Crystal record: Al4PAs3 (Pm)

Al4PAs3 was modelled from In4PAs3 (Pm; itself made from InAs by substitution) by replacing In by Al.

The geometry is from PBEsol (our DFT code, 420 eV cutoff) under symmetry constraints. Single-point runs followed with the hybrid HSEsol (VASP). Values from the machine-learned potential MACE-MPA-0 follow a separate relaxation.

Computing times, on virtual CPUs of a shared Intel Xeon (Granite Rapids) server
Method | k-points | One run
PBEsol (our DFT code) | 3×6×3 | 33 s on 1 CPU
r2SCAN (our DFT code) | 3×6×3 | 30 s on 1 CPU
HSEsol (VASP) | 2×3×2 | not given
MACE-MPA-0 | n/a | under 1 s on 1 CPU
One run is the wall time to compute the 8-atom cell from scratch, at fixed geometry with those k-points, plus any analysis of its bands, orbitals and charges, which differs between methods.

The HSEsol k-mesh misses a band edge, which was reached by a step of 0.62 eV along the PBEsol bands. The formation energy's elemental references include orthorhombic P.

data_Al4PAs3
_symmetry_space_group_name_H-M 'Pm'
_symmetry_Int_Tables_number 6
_cell_length_a 6.52
_cell_length_b 3.969
_cell_length_c 6.867
_cell_angle_alpha 90
_cell_angle_beta 90
_cell_angle_gamma 90
loop_
_atom_site_label
_atom_site_fract_x
_atom_site_fract_y
_atom_site_fract_z
P1 0.6234 0 0.8321
As1 0.1265 0 0.1642
As2 0.6255 0.5 0.3341
As3 0.1247 0.5 0.6697
Al1 0.5036 0 0.1595
Al2 0.0022 0.5 0.3337
Al3 0.503 0.5 0.6735
Al4 0.9893 0 0.8333

Property | Method and value
Band gap (eV) | PBEsol gives 1.56, HSEsol gives 2.33
Formation energy (eV/atom) | PBEsol gives −0.462, MACE-MPA-0 gives −0.516
Volume per atom (Å³) | PBEsol gives 22.21, MACE-MPA-0 gives 22.81
Mean static permittivity | PBEsol gives 11.3
Bulk modulus (GPa) | PBEsol gives 76, MACE-MPA-0 gives 86

In PBEsol the gap is nearly direct; the valence edge is mainly As p. r2SCAN in our DFT code disagrees on the formation energy, giving −0.650 eV/atom.

At 0 K, PBEsol finds no imaginary vibration at the zone centre.